Orthorhombic Y2Mg3Zn5 from first principles

This crystal was derived from LaCd4 (Cmcm; itself made from LaZn4 by substitution) by replacing 37.5% of the Cd by Mg in an ordered pattern, then replacing La by Y, then replacing Cd by Zn.

We optimised the atoms and lattice with plane-wave r2SCAN in VASP, keeping the symmetry. For comparison we relaxed it with PBEsol (VASP) and the machine-learned potential PET-MAD-S 1.6.

Computing times, on virtual CPUs of a shared AMD EPYC server
Method | k-points | One run
r2SCAN (VASP) | 6×5×6 | 3.5 min on 8 CPUs
PBEsol (VASP) | 6×5×6 | 2.5 min on 2 CPUs
PET-MAD-S 1.6 | n/a | under 1 s on 1 CPU
One run is the wall time to compute the 10-atom cell from scratch, at fixed geometry with those k-points, plus any analysis of its bands, orbitals and charges, which differs between methods.

A machine-learned potential finds that this structure, once disturbed, distorts and gains at least 36 meV per atom. The density of states is a broadened average over interpolated bands, and can be 20% or more from the value at the Fermi level itself.

The crystal is orthorhombic (Amm2). Its primitive cell in JSON:
{"lattice_angstrom": [[-4.6001, 0.0, 4.6001], [4.2234, 0.0, 4.2234], [2.3, 5.2385, -2.3]], "species": ["Zn", "Zn", "Zn", "Zn", "Zn", "Mg", "Mg", "Mg", "Y", "Y"], "fractional": [[0.8114, 0.0179, 0.0132], [0.2018, 0.4821, 0.0132], [0.2018, 0.0179, 0.0132], [0.8114, 0.4821, 0.0132], [0.1647, 0.25, 0.3294], [0.8459, 0.75, 0.6919], [0.4063, 0.25, 0.8125], [0.5742, 0.75, 0.1485], [0.7318, 0.25, 0.4635], [0.2507, 0.75, 0.5014]]}

At 0 K, PET-MAD-S 1.6 finds a vibration that is very soft or unstable.

Method | Formation energy (eV/atom) | Volume per atom (Å³) | Density of states at E_F (states/eV per atom)
r2SCAN | −0.172 | 20.35 | 0.49
PBEsol | −0.130 | 19.98 | 0.55
PET-MAD-S 1.6 | −0.203 | 20.38 | n/a

It has no band gap in r2SCAN, and the states at the Fermi level are mainly Y d and Zn p.